Relaxed structures from a DFT study of InGaZnO4 (R3m) with Hf on 4% of the Ga sites (4.9×10²⁰ cm⁻³); crystal with Ga and Zn in separate layers, periodic array of neutral dopants, at the undoped r2SCAN lattice

They can include metastable forms, forms that only their symmetry keeps from distorting, and reference structures, such as a clean host or a free molecule. Many lattices were held, and may come from another functional.

A doped cell (24 Ga, 1 Hf, 25 In, 100 O and 25 Zn atoms), relaxed in r2SCAN on the undoped crystal's lattice:
175
Lattice="0 -9.557 -8.5883 8.2766 -4.7785 8.5883 -8.2766 -4.7785 8.5883" pbc="T T T"
Hf -1.655 -10.513 -6.08
Ga 1.714 -10.519 -6.053
O 0.053 -9.527 -6.071
Ga 0.024 -7.591 -6.053
O 1.644 -10.506 -4.105
O 0 -7.659 -4.105
O -1.655 -10.513 -4.037
In 4.967 -12.42 -3.057
In 0.004 -3.824 -3.057
In -4.97 -12.427 -3.036
In -1.655 -12.446 -2.964
In 1.66 -12.427 -3.036
In 3.32 -9.555 -3.037
In -3.33 -9.546 -2.964
In 0.019 -9.546 -2.964
In -1.655 -6.685 -3.036
In 1.661 -6.683 -3.037
O -3.321 -11.474 -1.962
O 0.01 -11.474 -1.962
O 3.313 -11.469 -1.983
O -1.655 -8.589 -1.962
O 1.674 -8.591 -1.968
O 0.001 -5.732 -1.983
Zn -3.316 -11.471 0.01
Zn 0.005 -11.471 0.01
Zn 3.307 -11.462 -0.016
Zn -1.655 -8.596 0.01
Zn 1.662 -8.597 0.001
Zn 0.004 -5.741 -0.016
O -1.655 -12.428 0.549
O -3.314 -9.555 0.549
O 0.003 -9.555 0.549
O -4.975 -12.429 0.558
O 1.664 -12.429 0.558
O 4.965 -12.429 0.565
O 3.316 -9.557 0.551
O -1.655 -6.68 0.558
O 1.658 -6.685 0.551
O -0.005 -3.821 0.565
Ga -3.297 -15.297 2.522
Ga -0.013 -15.297 2.522
Ga 3.252 -15.298 2.535
O -4.943 -14.331 2.512
O -1.655 -14.335 2.498
O 1.633 -14.331 2.512
O 4.913 -14.305 2.518
Ga -4.958 -12.419 2.528
Ga -1.655 -12.424 2.525
Ga 1.647 -12.419 2.528
Ga 4.942 -12.37 2.535
O -6.606 -11.451 2.512
O -3.308 -11.467 2.499
O -0.003 -11.467 2.499
O 3.296 -11.451 2.512
O 6.621 -11.465 2.51
Ga -3.311 -9.557 2.525
Ga 0 -9.557 2.525
Ga -6.619 -9.543 2.522
Ga 3.309 -9.543 2.522
Ga 6.621 -9.547 2.519
O -4.965 -8.602 2.498
O -1.655 -8.604 2.499
O 1.655 -8.602 2.498
O 4.966 -8.598 2.507
Ga -4.977 -6.699 2.522
Ga -1.655 -6.699 2.528
Ga 1.667 -6.699 2.522
Ga 4.969 -6.688 2.515
O -3.318 -5.756 2.512
O 0.008 -5.756 2.512
O 3.313 -5.735 2.507
Ga -3.346 -3.871 2.535
Ga 0.035 -3.871 2.535
Ga 3.32 -3.828 2.519
O -1.655 -2.928 2.518
O 1.658 -2.869 2.51
O -3.306 -15.291 4.475
O -0.004 -15.291 4.475
O 3.322 -15.284 4.483
O -4.967 -12.425 4.478
O -1.655 -12.426 4.475
O 1.656 -12.425 4.478
O 4.966 -12.438 4.483
O -6.619 -9.554 4.475
O -3.312 -9.556 4.475
O 0.002 -9.556 4.475
O 3.308 -9.554 4.475
O 6.621 -9.563 4.47
O -4.968 -6.694 4.475
O -1.655 -6.689 4.478
O 1.657 -6.694 4.475
O 4.965 -6.691 4.469
O -3.299 -3.816 4.483
O -0.012 -3.816 4.483
O 3.305 -3.82 4.47
In -0.001 -17.198 5.531
In -3.308 -11.467 5.549
In -0.003 -11.467 5.549
In -1.655 -8.604 5.549
In 4.962 -8.602 5.531
In -6.618 -5.738 5.531
In 3.308 -5.738 5.531
In 6.621 -5.734 5.525
In -1.655 -14.335 5.555
In 1.646 -14.334 5.551
In 3.305 -11.462 5.551
In -4.965 -8.602 5.555
In 1.654 -8.602 5.555
In -3.313 -5.743 5.551
In 0.003 -5.743 5.551
O -1.655 -16.254 6.608
O 1.653 -16.248 6.606
O -3.308 -13.378 6.608
O -0.002 -13.378 6.608
O 3.292 -13.369 6.62
O -4.964 -10.511 6.608
O -1.655 -10.513 6.606
O 1.653 -10.511 6.608
O 4.965 -10.51 6.606
O 6.621 -7.65 6.579
O -6.627 -7.642 6.608
O -3.311 -7.648 6.608
O 0 -7.648 6.608
O 3.317 -7.642 6.608
O -4.968 -4.781 6.606
O -1.655 -4.8 6.62
O 1.657 -4.781 6.606
O 4.962 -4.776 6.579
Zn 6.621 -7.705 8.513
Zn 4.915 -4.749 8.513
Zn -1.655 -16.245 8.572
Zn 1.659 -16.24 8.572
Zn -3.309 -13.378 8.574
Zn -0.002 -13.378 8.574
Zn 3.304 -13.376 8.589
Zn -4.963 -10.512 8.574
Zn -1.655 -10.513 8.572
Zn 1.652 -10.512 8.574
Zn 4.962 -10.519 8.572
Zn -6.62 -7.646 8.572
Zn -3.31 -7.649 8.574
Zn -0.001 -7.649 8.574
Zn 3.309 -7.646 8.572
Zn -4.958 -4.779 8.572
Zn -1.655 -4.786 8.589
Zn 1.648 -4.779 8.572
O 6.621 -5.734 9.042
O -1.655 -14.339 9.139
O 1.65 -14.335 9.14
O -3.31 -11.468 9.136
O -0.001 -11.468 9.136
O 3.308 -11.464 9.14
O -4.969 -8.6 9.139
O -1.655 -8.602 9.136
O 1.658 -8.6 9.139
O -3.313 -5.739 9.14
O 0.003 -5.739 9.14
O 0.001 -17.208 9.154
O 4.971 -8.6 9.154
O -6.625 -5.731 9.154
O 3.315 -5.731 9.154
O 0 -13.377 11.095
Ga -0.003 -11.467 11.103
O -1.655 -10.513 11.094
O 1.653 -10.514 11.095
Ga -1.655 -8.605 11.103
Ga 1.646 -8.607 11.107
O -3.308 -7.647 11.095
O -0.002 -7.647 11.095
O 3.308 -7.647 11.098
O 0.001 -11.469 13.057
O -1.655 -8.6 13.057
O 1.661 -8.598 13.059
O 0.004 -9.555 15.167
Zn 0.051 -9.527 17.101
